HfTi3Pt18In2 (I4mm)

This crystal was modelled from Ti2Pt9In (P4/mmm) by replacing 25% of the Ti by Hf in an ordered pattern.

Method
We optimised the atoms and lattice with plane-wave r2SCAN in VASP, keeping the symmetry. For comparison we relaxed it with the machine-learned potential PET-OMAD-S.

Computing times, on virtual CPUs of a shared Intel Xeon server
Method | k-points | One run
r2SCAN (VASP) | 5×5×5 | 3.4 min on 12 CPUs
OFR2 (VASP) | 5×5×5 | 3.2 min on 8 CPUs
PET-OMAD-S | n/a | under 1 s on 1 CPU
One run is the wall time to compute the 24-atom cell from scratch, at fixed geometry with those k-points, plus any analysis of its bands, orbitals and charges, which differs between methods.

The density of states is a broadened average over interpolated bands, and can be 20% or more from the value at the Fermi level itself.

Structure
{"space_group": "I4mm (No. 107)", "abc_angstrom": [5.612, 5.612, 23.822], "angles": [90, 90, 90], "sites": [["Hf", "2a", 0, 0, 0.1674], ["Ti", "2a", 0, 0, 0.6659], ["Ti", "2a", 0, 0, 0.3338], ["Ti", "2a", 0, 0, 0.8345], ["In", "2a", 0, 0, 0], ["In", "2a", 0, 0, 0.4988], ["Pt", "4b", 0, 0.5, 0.4994], ["Pt", "8c", 0.2521, 0.2521, 0.2513], ["Pt", "4b", 0, 0.5, 0.1688], ["Pt", "4b", 0, 0.5, 0.3318], ["Pt", "8c", 0.2524, 0.2524, 0.0873], ["Pt", "8c", 0.2501, 0.2501, 0.4114]]}

Properties
Method | Formation energy (eV/atom) | Volume per atom (Å³) | Bulk modulus (GPa) | Density of states within 0.4 eV of E_F (states/eV per atom)
r2SCAN | −0.840 | 15.63 | n/a | 0.39
PET-OMAD-S | −0.779 | 15.32 | 225 | n/a

It has no band gap in r2SCAN, and the states at the Fermi level are mainly Pt d.

Stability
At 0 K, PET-OMAD-S finds no imaginary vibration at the zone centre.